Relaxed structures: Pb2HfTiO6

In Pb2HfTiO6, one Pb atom in 6 was replaced by Ga, In or Sb. All runs used one cell of 30 atoms, in which the atoms and the lattice relaxed.

Ga substituting for Pb in Pb2HfTiO6 (P4mm), 1 in 6, spin-polarized, relaxed in PBE:
30
Lattice="-5.6466 -0.0013 4.3444 0.0036 -5.6489 4.3508 5.6846 5.6773 4.3933" pbc="T T T"
Ti 0.016 0.005 1.812
O 1.404 1.342 2.198
O -1.245 -1.495 2.289
Ga 0.023 -2.814 3.184
Pb -2.868 0.028 3.846
O 2.865 2.863 4.313
O -5.574 -0.159 4.426
O -0.004 0.179 4.424
Hf -2.763 -2.819 6.189
Ti 0.006 0.02 6.16
Hf 2.82 2.853 6.316
O -1.424 -4.366 6.492
O -1.364 -1.347 6.548
O 1.514 4.437 6.538
O 1.429 -1.308 6.563
O -1.355 1.385 6.638
O 1.38 1.415 6.599
O -4.357 -4.147 6.661
O -4.275 -1.419 6.706
O 4.349 1.446 6.71
Pb -0.039 -2.867 8.188
Pb -2.847 -0.029 8.179
Pb 2.794 -0.025 8.198
Pb -0.042 2.766 8.237
O -2.606 -2.85 8.621
O 2.704 2.9 8.634
O 0.032 0.074 8.848
Hf -2.819 -2.819 10.585
Ti 0.02 0.001 10.601
O -1.318 -1.358 10.945

In substituting for Pb in Pb2HfTiO6 (P4mm), 1 in 6, spin-polarized, relaxed in PBE:
30
Lattice="-5.6585 0.0013 4.3752 0.0019 -5.6624 4.3759 5.6645 5.6673 4.3848" pbc="T T T"
O 0.016 -0.052 0.078
Ti 0.006 0.011 1.818
O 1.388 1.354 2.24
O -1.337 -1.407 2.269
In 0.017 -2.824 3.532
Pb -2.829 0.015 3.821
O 2.842 2.839 4.3
O -0.003 0.047 4.455
Hf -2.795 -2.829 6.236
Ti -0.001 0.002 6.197
Hf 2.818 2.838 6.286
O -1.389 -4.318 6.598
O -4.303 -4.248 6.648
O -1.382 -1.358 6.619
O 1.383 -1.361 6.628
O -1.369 1.387 6.626
O 1.38 1.377 6.617
O 1.399 4.323 6.6
O -4.289 -1.397 6.653
O 4.312 1.404 6.664
Pb -0.008 -2.837 8.184
Pb -2.843 -0.011 8.192
Pb 2.825 -0.009 8.192
Pb -0.025 2.812 8.198
O -2.768 -2.84 8.654
O 2.786 2.848 8.653
O 0.003 0.025 8.856
Hf -2.841 -2.83 10.625
Ti 0.004 -0.008 10.603
O -1.374 -1.363 10.99
